Ni2SeO (P4/mmm)

This crystal was modelled from BaO (Fm-3m) by replacing 50% of the O by S in an ordered pattern, then replacing Ba by Cd, then replacing Cd by Ni, then replacing S by Se.

We optimised the atoms and lattice with plane-wave PBEsol in VASP, keeping the symmetry. We then ran all-electron PBE (FLEUR) on the result. For comparison we relaxed it with the machine-learned potential CHGNet 0.3.0.

Computing times, on virtual CPUs of a shared server
Method | k-points | One run
PBEsol (VASP) | 12×12×8 | not given
PBE (FLEUR) | 12×12×8 | 15 min on 2 CPUs
CHGNet 0.3.0 | n/a | under 1 s on 1 CPU
One run is the wall time to compute the 4-atom cell from scratch, at fixed geometry with those k-points, plus any analysis of its bands, orbitals and charges, which differs between methods.

A machine-learned potential finds that this structure, once disturbed, distorts and gains at least 184 meV per atom. The Fermi velocity is from interpolated bands, which at times puts it 10 to 20% too low. The density of states is a broadened average over interpolated bands, and can be 20% or more from the value at the Fermi level itself. The spins were started parallel, and another order may lie lower.

{"space_group": "P4/mmm (No. 123)", "abc_angstrom": [3.265, 3.265, 4.541], "angles": [90, 90, 90], "sites": [["Se", "1b", 0, 0, 0.5], ["O", "1c", 0.5, 0.5, 0], ["Ni", "1a", 0, 0, 0], ["Ni", "1d", 0.5, 0.5, 0.5]]}

At 0 K, local-orbital PW91 in the program SIESTA finds it unstable, with imaginary vibration at the zone centre (down to 190i cm⁻¹).

Property | Method and value
Formation energy (eV/atom) | PBEsol gives −0.052
Spin moment per atom (μB) | PBEsol gives 0.14, PBE gives 0.27
Volume per atom (Å³) | PBEsol gives 12.10, CHGNet 0.3.0 gives 12.27
Bulk modulus (GPa) | CHGNet 0.3.0 gives 148
Density of states at E_F (states/eV per atom) | PBEsol gives 0.90, PBE gives 0.82
Mean Fermi velocity (10⁵ m/s) | PBEsol gives 4.5, PBE gives 4.4

It has no band gap in PBEsol, and the states at the Fermi level are mainly Ni d.